Computed properties of GeSn3S7Se (R3m)

This crystal was modelled from HfSn3S7Se (R3m; itself made from SnS2 by substitution) by replacing Hf by Ge.

r2SCAN: meta-GGA DFT (VASP), gave the structure
HSE06: hybrid DFT (VASP), at the r2SCAN geometry
PBEsol: plane-wave DFT (VASP), relaxed for itself

Computing times, on virtual CPUs of a shared AMD EPYC server
Method | k-points | One run
r2SCAN (VASP) | 5×5×5 | 4 min on 4 CPUs
PBEsol (VASP) | 5×5×5 | 4.6 min on 1 CPU
HSE06 (VASP) | 6×6×6 | 54 min on 16 CPUs
ωB97X (VASP) | 2×2×2 | 5.1 min on 6 CPUs
One run is the wall time to compute the 12-atom cell from scratch, at fixed geometry with those k-points, plus any analysis of its bands, orbitals and charges, which differs between methods. HSE06 (VASP) takes its exact exchange from every second k-point along each axis. Semilocal runs correct the energies, forces and stresses of ωB97X (VASP) for a coarse k-mesh, and a single run's time leaves them out.

The formation energy's elemental references include the S8 molecule.

Property | r2SCAN | HSE06 | PBEsol
Band gap (eV) | 0.89 | 1.45 | 0.52
Formation energy (eV/atom) | −0.410 | n/a | −0.365
Volume per atom (Å³) | 23.17 | n/a | 22.65
Harmonic-mean electron mass (m_e) | 0.453 | n/a | 0.444

In r2SCAN the gap is nearly direct; the valence edge is mainly S p and Se p; the conduction edge is mainly S p and Ge s. ωB97X typically makes a semiconductor's gap 4.2 eV too wide. The hybrid ωB97X in the program VASP disagrees on the band gap, giving 5.76 eV.

At 0 K, the machine-learned potential MACE-MPA-0 finds no imaginary vibration at the zone centre.

data_GeSn3S7Se
_symmetry_space_group_name_H-M 'R3m'
_symmetry_Int_Tables_number 160
_cell_length_a 7.446
_cell_length_b 7.446
_cell_length_c 17.372
_cell_angle_alpha 90
_cell_angle_beta 90
_cell_angle_gamma 120
loop_
_atom_site_label
_atom_site_fract_x
_atom_site_fract_y
_atom_site_fract_z
S1 0.0204 0.5102 0.1219
S2 0 0 0.6253
S3 0.3119 0.156 0.2961
Se1 0 0 0.1176
Sn1 0.1676 0.3353 0.209
Ge1 0 0 0.3759

Sn has 5 S at 2.57 to 2.58 and 1 Se at 2.68 Å; Ge has 6 S at 2.44 Å.